Relaxed structures: Si2GeSn

One point defect at a time was put into Si2GeSn: Sn-on-Si antisite (next to 3 Ge and 1 Si); H interstitial. The perfect cell has 32 atoms. Its lattice was held, and the atoms relaxed.

Si2GeSn (P3m1), relaxed in PBEsol (CP2K):
{"group": "P3m1", "cell": {"a": 4.106, "c": 13.584}, "sites": [["Ge", "1a", 0, 0, 0.076], ["Ge", "1a", 0, 0, 0.8938], ["Si", "1a", 0, 0, 0.6116], ["Si", "1b", "1/3", "2/3", 0.6626], ["Si", "1b", "1/3", "2/3", 0.8384], ["Si", "1c", "2/3", "1/3", 0.3462], ["Sn", "1a", 0, 0, 0.4179], ["Sn", "1c", "2/3", "1/3", 0.1534]]}

A neutral Sn-on-Si antisite (next to 3 Ge and 1 Si) in Si2GeSn (P3m1), 32-atom cell, relaxed in r2SCAN (VASP):
{"group": "P3m1", "cell": {"a": 8.148, "c": 13.459}, "sites": [["Ge", "1c", "2/3", "1/3", 0.0762], ["Ge", "1c", "2/3", "1/3", 0.8948], ["Ge", "3d", 0.1686, 0.3371, 0.08], ["Ge", "3d", 0.1757, 0.3515, 0.8998], ["Si", "1a", 0, 0, 0.6508], ["Si", "1b", "1/3", "2/3", 0.3469], ["Si", "1c", "2/3", "1/3", 0.6109], ["Si", "3d", 0.0012, 0.5006, 0.6623], ["Si", "3d", 0.0021, 0.501, 0.8397], ["Si", "3d", 0.1675, 0.3351, 0.6071], ["Si", "3d", 0.3343, 0.1671, 0.345], ["Sn", "1a", 0, 0, 0.8411], ["Sn", "1b", "1/3", "2/3", 0.1579], ["Sn", "1c", "2/3", "1/3", 0.4174], ["Sn", "3d", 0.1668, 0.3336, 0.415], ["Sn", "3d", 0.3342, 0.1671, 0.1524]]}

A neutral Sn-on-Si antisite (next to 3 Ge and 1 Si) in Si2GeSn (P3m1), 32-atom cell, relaxed in LDA (GPAW):
{"group": "P3m1", "cell": {"a": 8.064, "c": 13.321}, "sites": [["Ge", "1c", "2/3", "1/3", 0.0759], ["Ge", "1c", "2/3", "1/3", 0.8941], ["Ge", "3d", 0.1685, 0.337, 0.0798], ["Ge", "3d", 0.1755, 0.3511, 0.8992], ["Si", "1a", 0, 0, 0.6504], ["Si", "1b", "1/3", "2/3", 0.3473], ["Si", "1c", "2/3", "1/3", 0.6113], ["Si", "3d", 0.001, 0.5005, 0.6616], ["Si", "3d", 0.0013, 0.5007, 0.8391], ["Si", "3d", 0.1675, 0.3351, 0.6077], ["Si", "3d", 0.3344, 0.1672, 0.3451], ["Sn", "1a", 0, 0, 0.8408], ["Sn", "1b", "1/3", "2/3", 0.1584], ["Sn", "1c", "2/3", "1/3", 0.4181], ["Sn", "3d", 0.1667, 0.3334, 0.4158], ["Sn", "3d", 0.3342, 0.1671, 0.1529]]}

A neutral Sn-on-Si antisite (next to 3 Ge and 1 Si) in Si2GeSn (P3m1), 32-atom cell, relaxed in PBEsol (CP2K):
{"group": "P3m1", "cell": {"a": 8.212, "c": 13.584}, "sites": [["Ge", "1c", "2/3", "1/3", 0.075], ["Ge", "1c", "2/3", "1/3", 0.8931], ["Ge", "3d", 0.1689, 0.3377, 0.079], ["Ge", "3d", 0.1763, 0.3527, 0.8984], ["Si", "1a", 0, 0, 0.6501], ["Si", "1b", "1/3", "2/3", 0.3481], ["Si", "1c", "2/3", "1/3", 0.6125], ["Si", "3d", 0.0012, 0.5006, 0.6621], ["Si", "3d", 0.0018, 0.5009, 0.8381], ["Si", "3d", 0.1675, 0.3349, 0.6087], ["Si", "3d", 0.3343, 0.1671, 0.3456], ["Sn", "1a", 0, 0, 0.8403], ["Sn", "1b", "1/3", "2/3", 0.159], ["Sn", "1c", "2/3", "1/3", 0.4185], ["Sn", "3d", 0.1667, 0.3334, 0.4164], ["Sn", "3d", 0.3342, 0.1671, 0.1527]]}

A neutral H interstitial in Si2GeSn (P3m1), 32-atom cell, relaxed in r2SCAN (VASP):
33
Lattice="0 7.0565 4.0741 0 -7.0565 4.0741 13.4591 0 0" pbc="T T T"
Sn 5.631 -0.175 0.302
Sn 1.992 -1.034 1.791
Si 8.967 1.223 1.951
Si 11.347 1.228 1.958
Si 4.379 -1.483 2.569
H 3.661 -2.172 3.763
Ge 1.071 0.028 3.945
Si 4.745 -4.851 4.042
Sn 2.172 -4.594 3.97
Si 8.952 -2.31 4.001
Si 11.336 -2.303 3.989
Si 8.254 0.049 3.99
Ge 12.092 0.053 4.002
Sn 2.094 2.39 4.009
Si 4.683 2.41 3.973
Si 11.347 4.747 3.989
Si 8.967 4.756 3.99
Sn 5.668 0.077 4.111
Ge 1.102 -3.483 6.033
Sn 5.625 -3.459 5.991
Si 8.233 -3.486 6.038
Ge 12.114 -3.476 6.021
Sn 2.172 -1.141 5.963
Si 8.931 1.219 6.037
Si 11.302 1.224 6.027
Ge 1.071 3.625 6.022
Si 8.254 3.577 6.026
Ge 12.092 3.564 6.03
Sn 5.668 3.457 6.063
Si 4.745 -1.075 6.222
Ge 1.039 0.144 7.899
Ge 12.071 0.057 8.049
Si 8.22 0.037 8.085

A neutral H interstitial in Si2GeSn (P3m1), 32-atom cell, relaxed in LDA (GPAW):
33
Lattice="0 6.9833 4.0318 0 -6.9833 4.0318 13.3215 0 0" pbc="T T T"
Sn 5.581 -0.229 0.396
Sn 1.984 -1.007 1.745
Si 8.87 1.216 1.912
Si 11.235 1.22 1.937
Si 4.297 -1.516 2.626
H 3.554 -2.213 3.833
Sn 2.187 -4.529 3.926
Si 11.218 -2.275 3.94
Ge 1.064 0.019 3.896
Si 8.17 0.053 3.928
Si 4.634 2.405 3.898
Si 8.87 4.719 3.935
Si 11.235 4.696 3.944
Si 4.727 -4.847 3.982
Si 8.849 -2.282 3.952
Ge 11.964 0.055 3.963
Sn 2.076 2.363 3.972
Sn 5.609 0.089 4.064
Sn 5.564 -3.4 5.889
Sn 2.187 -1.136 5.885
Si 8.17 3.555 5.95
Ge 1.098 -3.447 5.97
Si 8.144 -3.445 5.967
Ge 11.991 -3.435 5.95
Si 8.819 1.215 5.96
Si 11.178 1.21 5.967
Sn 5.609 3.419 5.987
Ge 11.964 3.524 5.966
Ge 1.064 3.6 5.964
Si 4.727 -1.025 6.189
Ge 1.037 0.164 7.78
Si 8.125 0.046 7.985
Ge 11.949 0.055 7.969

A neutral H interstitial in Si2GeSn (P3m1), 32-atom cell, relaxed in PBEsol (CP2K):
33
Lattice="0 7.112 4.1061 0 -7.112 4.1061 13.5842 0 0" pbc="T T T"
Sn 5.705 -0.219 0.379
Sn 2.027 -1.017 1.761
Si 9.052 1.235 1.953
Si 11.44 1.24 1.976
Si 4.393 -1.534 2.656
H 3.647 -2.231 3.864
Sn 2.224 -4.607 4.006
Si 9.033 -2.326 4.029
Si 11.424 -2.318 4.016
Ge 1.068 0.007 3.962
Si 8.353 0.052 4.007
Ge 12.182 0.053 4.038
Si 4.734 2.445 3.977
Si 9.052 4.803 4.013
Si 11.44 4.781 4.021
Si 4.821 -4.924 4.057
Sn 5.732 0.086 4.139
Sn 2.116 2.397 4.06
Sn 5.687 -3.468 6.007
Sn 2.224 -1.166 5.993
Ge 1.097 -3.52 6.097
Si 8.327 -3.511 6.081
Ge 12.203 -3.501 6.064
Si 9.008 1.235 6.073
Si 11.388 1.232 6.078
Sn 5.732 3.485 6.101
Si 8.353 3.615 6.064
Ge 12.182 3.589 6.079
Ge 1.068 3.677 6.08
Si 4.821 -1.051 6.293
Ge 1.033 0.175 7.909
Si 8.312 0.045 8.135
Ge 12.16 0.054 8.118
